Relaxed structures: Bi2In3SbTe9

One point defect at a time was put into a sheet of Bi2In3SbTe9: Bi-on-In antisite (site 2 of 2); Bi vacancy. The perfect cell has 30 atoms. Its lattice was held, and the atoms relaxed.

A sheet of Bi2In3SbTe9, relaxed in r2SCAN:
30
Lattice="0 12.9663 0 -7.4325 0 0 0 0 20.3582" pbc="T T F"
Te -0.063 0 6.564
Te -3.76 2.16 6.557
Te -0.044 4.323 6.557
Te -3.779 6.483 6.564
Te -0.044 8.643 6.557
Te -3.76 10.806 6.557
Sb -2.516 0 8.081
In -6.229 2.175 8.142
In -2.513 4.308 8.142
Sb -6.233 6.483 8.081
In -2.513 8.658 8.142
In -6.229 10.791 8.142
Te -5.155 0 10.105
Te -1.152 2.184 10.052
Te -4.868 4.3 10.052
Te -1.439 6.483 10.105
Te -4.868 8.667 10.052
Te -1.152 10.783 10.052
In -7.405 0 12.081
Bi -3.667 2.159 12.142
Bi -7.383 4.324 12.142
In -3.689 6.483 12.081
Bi -7.383 8.642 12.142
Bi -3.667 10.807 12.142
Te -2.33 0 13.802
Te -6.187 2.095 13.782
Te -2.471 4.388 13.782
Te -6.046 6.483 13.802
Te -2.471 8.579 13.782
Te -6.187 10.871 13.782

A sheet of Bi2In3SbTe9, relaxed in PBEsol:
30
Lattice="0 12.7677 0 -7.3375 0 0 0 0 20.3582" pbc="T T F"
Te -0.05 0 6.578
Te -3.68 2.123 6.569
Te -0.012 4.261 6.569
Te -3.718 6.384 6.578
Te -0.012 8.507 6.569
Te -3.68 10.645 6.569
In -6.128 2.136 8.137
In -2.459 4.248 8.137
In -2.459 8.52 8.137
In -6.128 10.631 8.137
Sb -2.475 0 8.153
Sb -6.144 6.384 8.153
Te -5.058 0 10.081
Te -1.147 2.144 10.062
Te -4.815 4.24 10.062
Te -1.389 6.384 10.081
Te -4.815 8.528 10.062
Te -1.147 10.624 10.062
In -0.013 0 12.049
In -3.682 6.384 12.049
Bi -3.629 2.114 12.123
Bi -7.298 4.27 12.123
Bi -7.298 8.498 12.123
Bi -3.629 10.654 12.123
Te -2.321 0 13.817
Te -6.139 2.046 13.763
Te -2.47 4.337 13.763
Te -5.99 6.384 13.817
Te -2.47 8.43 13.763
Te -6.139 10.721 13.763

A neutral Bi-on-In antisite (site 2 of 2) in a sheet of Bi2In3SbTe9, 30-atom cell, relaxed in r2SCAN:
30
Lattice="0 12.9663 0 -7.4325 0 0 0 0 20.3582" pbc="T T F"
Te -7.423 0 6.518
Te -3.734 2.174 6.533
Te -3.734 10.792 6.533
Te -0.026 4.328 6.555
Te -3.765 6.483 6.553
Te -0.026 8.638 6.555
Sb -2.478 0 8.044
In -6.206 2.156 8.117
In -2.505 4.313 8.12
Sb -6.219 6.483 8.078
In -2.505 8.654 8.12
In -6.206 10.81 8.117
Te -5.033 0 10.032
Te -1.181 2.224 10.021
Te -1.181 10.743 10.021
Te -4.868 4.291 10.058
Te -1.436 6.483 10.098
Te -4.868 8.675 10.058
Bi -7.409 4.336 12.133
In -3.718 6.483 12.051
Bi -7.409 8.63 12.133
Bi -0.008 0 12.161
Bi -3.686 2.147 12.154
Bi -3.686 10.82 12.154
Te -2.493 4.398 13.769
Te -6.061 6.483 13.794
Te -2.493 8.569 13.769
Te -6.185 2.168 13.885
Te -6.185 10.799 13.885
Te -2.475 0 13.952

A neutral Bi-on-In antisite (site 2 of 2) in a sheet of Bi2In3SbTe9, 30-atom cell, relaxed in PBEsol:
30
Lattice="0 12.7677 0 -7.3375 0 0 0 0 20.3582" pbc="T T F"
Te -7.324 0 6.546
Te -3.672 2.135 6.548
Te -3.672 10.632 6.548
Te -0.009 4.267 6.559
Te -3.719 6.384 6.555
Te -0.009 8.5 6.559
Sb -2.439 0 8.11
In -6.117 2.135 8.121
In -2.461 4.259 8.109
Sb -6.14 6.384 8.144
In -2.461 8.508 8.109
In -6.117 10.633 8.121
Te -4.962 0 10.037
Te -1.179 2.189 10.029
Te -1.179 10.578 10.029
Te -4.818 4.234 10.059
Te -1.389 6.384 10.07
Te -4.818 8.534 10.059
In -3.689 6.384 12.03
Bi -0.021 0 12.131
Bi -3.643 2.107 12.127
Bi -7.313 4.276 12.116
Bi -7.313 8.491 12.116
Bi -3.643 10.66 12.127
Te -2.478 4.342 13.754
Te -5.989 6.384 13.804
Te -2.478 8.426 13.754
Te -2.448 0 13.941
Te -6.116 2.13 13.877
Te -6.116 10.637 13.877

A neutral Bi vacancy in a sheet of Bi2In3SbTe9, 30-atom cell, relaxed in r2SCAN:
29
Lattice="0 12.9663 0 -7.4325 0 0 0 0 20.3582" pbc="T T F"
Te -0.068 0.229 6.446
Te -3.742 10.967 6.448
Te -7.415 4.47 6.646
Te -3.737 2.301 6.677
Te -7.408 8.737 6.672
Te -3.716 6.611 6.756
In -6.261 11.099 7.984
Sb -2.486 0.096 8.073
In -2.539 8.94 8.128
In -6.22 2.255 8.249
In -2.404 4.398 8.248
Sb -6.207 6.587 8.228
Te -5.105 12.834 10.013
Te -4.861 8.811 10.132
Te -1.179 10.754 10.075
Te -1.11 2.144 10.154
Te -4.913 4.306 10.34
Te -1.374 6.354 10.309
In -3.831 6.782 11.873
In -7.269 0.088 12.084
Bi -7.292 4.3 12.159
Bi -7.392 8.65 12.237
Bi -3.614 10.873 12.194
Te -3.485 2.246 12.467
Te -5.948 2.037 13.844
Te -5.942 6.451 13.825
Te -2.472 8.548 13.849
Te -6.204 10.898 13.81
Te -2.203 0.126 13.866

A neutral Bi vacancy in a sheet of Bi2In3SbTe9, 30-atom cell, relaxed in PBEsol:
29
Lattice="0 12.7677 0 -7.3375 0 0 0 0 20.3582" pbc="T T F"
Te -0.045 0.223 6.485
Te -3.632 10.737 6.509
Te -7.305 4.409 6.648
Te -3.659 2.231 6.665
Te -7.3 8.604 6.708
Te -3.668 6.482 6.756
In -6.127 10.919 8.011
Sb -2.435 0.059 8.143
In -6.101 2.231 8.227
In -2.368 4.307 8.239
In -2.465 8.705 8.218
Sb -6.118 6.484 8.286
Te -5.001 12.671 10.033
Te -1.131 2.134 10.138
Te -4.854 8.705 10.136
Te -1.15 10.64 10.125
Te -1.355 6.342 10.237
Te -4.856 4.246 10.31
In -3.792 6.693 11.87
In -7.222 0.038 12.052
Bi -7.251 4.226 12.149
Bi -7.305 8.514 12.238
Bi -3.575 10.723 12.203
Te -3.45 2.243 12.295
Te -2.21 0.167 13.83
Te -5.914 2.025 13.762
Te -5.883 6.336 13.819
Te -6.139 10.751 13.832
Te -2.47 8.4 13.86
